Relaxed structures: KNaZn2F6

A uniaxial stress strained KNaZn2F6 along [001]. Positive strain is tensile. The atoms and the rest of the lattice relaxed, so that the only stress is the imposed one.

KNaZn2F6 (Fm-3m), unstable to distortion according to a learned potential, relaxed in PW91 (SIESTA):
{"group": "Fm-3m", "cell": {"a": 8.15}, "sites": [["F", "24d", 0, 0.25, 0.25], ["K", "4b", 0, 0, 0.5], ["Na", "4a", 0, 0, 0], ["Zn", "8c", 0.25, 0.25, 0.25]]}

KNaZn2F6 (Fm-3m), -3% uniaxial strain along [001], relaxed in PBE (VASP):
{"group": "I4/mmm", "cell": {"a": 5.843, "c": 7.947}, "sites": [["F", "4c", 0, 0.5, 0], ["F", "8f", 0.25, 0.25, 0.25], ["K", "2b", 0, 0, 0.5], ["Na", "2a", 0, 0, 0], ["Zn", "4d", 0, 0.5, 0.25]]}

KNaZn2F6 (Fm-3m), -3% uniaxial strain along [001], relaxed in PW91 (SIESTA):
{"group": "I4/mmm", "cell": {"a": 5.803, "c": 7.905}, "sites": [["F", "4c", 0, 0.5, 0], ["F", "8f", 0.25, 0.25, 0.25], ["K", "2b", 0, 0, 0.5], ["Na", "2a", 0, 0, 0], ["Zn", "4d", 0, 0.5, 0.25]]}

KNaZn2F6 (Fm-3m), -1.5% uniaxial strain along [001], relaxed in PBE (VASP):
{"group": "I4/mmm", "cell": {"a": 5.817, "c": 8.07}, "sites": [["F", "4c", 0, 0.5, 0], ["F", "8f", 0.25, 0.25, 0.25], ["K", "2b", 0, 0, 0.5], ["Na", "2a", 0, 0, 0], ["Zn", "4d", 0, 0.5, 0.25]]}

KNaZn2F6 (Fm-3m), -1.5% uniaxial strain along [001], relaxed in PW91 (SIESTA):
{"group": "I4/mmm", "cell": {"a": 5.783, "c": 8.027}, "sites": [["F", "4c", 0, 0.5, 0], ["F", "8f", 0.25, 0.25, 0.25], ["K", "2b", 0, 0, 0.5], ["Na", "2a", 0, 0, 0], ["Zn", "4d", 0, 0.5, 0.25]]}

KNaZn2F6 (Fm-3m), +1.5% uniaxial strain along [001], relaxed in PBE (VASP):
{"group": "I4/mmm", "cell": {"a": 5.77, "c": 8.315}, "sites": [["F", "4c", 0, 0.5, 0], ["F", "8f", 0.25, 0.25, 0.25], ["K", "2b", 0, 0, 0.5], ["Na", "2a", 0, 0, 0], ["Zn", "4d", 0, 0.5, 0.25]]}

KNaZn2F6 (Fm-3m), +1.5% uniaxial strain along [001], relaxed in PW91 (SIESTA):
{"group": "I4/mmm", "cell": {"a": 5.74, "c": 8.271}, "sites": [["F", "4c", 0, 0.5, 0], ["F", "8f", 0.25, 0.25, 0.25], ["K", "2b", 0, 0, 0.5], ["Na", "2a", 0, 0, 0], ["Zn", "4d", 0, 0.5, 0.25]]}

KNaZn2F6 (Fm-3m), +3% uniaxial strain along [001], relaxed in PBE (VASP):
{"group": "I4/mmm", "cell": {"a": 5.748, "c": 8.438}, "sites": [["F", "4c", 0, 0.5, 0], ["F", "8f", 0.25, 0.25, 0.25], ["K", "2b", 0, 0, 0.5], ["Na", "2a", 0, 0, 0], ["Zn", "4d", 0, 0.5, 0.25]]}

KNaZn2F6 (Fm-3m), +3% uniaxial strain along [001], relaxed in PW91 (SIESTA):
{"group": "I4/mmm", "cell": {"a": 5.717, "c": 8.394}, "sites": [["F", "4c", 0, 0.5, 0], ["F", "8f", 0.25, 0.25, 0.25], ["K", "2b", 0, 0, 0.5], ["Na", "2a", 0, 0, 0], ["Zn", "4d", 0, 0.5, 0.25]]}

KNaZn2F6 (Fm-3m), +3% uniaxial strain along [001], other dimensions held, relaxed in PBE (VASP):
{"group": "I4/mmm", "cell": {"a": 5.793, "c": 8.438}, "sites": [["F", "4c", 0, 0.5, 0], ["F", "8f", 0.25, 0.25, 0.25], ["K", "2b", 0, 0, 0.5], ["Na", "2a", 0, 0, 0], ["Zn", "4d", 0, 0.5, 0.25]]}

KNaZn2F6 (Fm-3m), +3% uniaxial strain along [001], other dimensions held, relaxed in PW91 (SIESTA):
{"group": "I4/mmm", "cell": {"a": 5.762, "c": 8.394}, "sites": [["F", "4c", 0, 0.5, 0], ["F", "8f", 0.25, 0.25, 0.25], ["K", "2b", 0, 0, 0.5], ["Na", "2a", 0, 0, 0], ["Zn", "4d", 0, 0.5, 0.25]]}
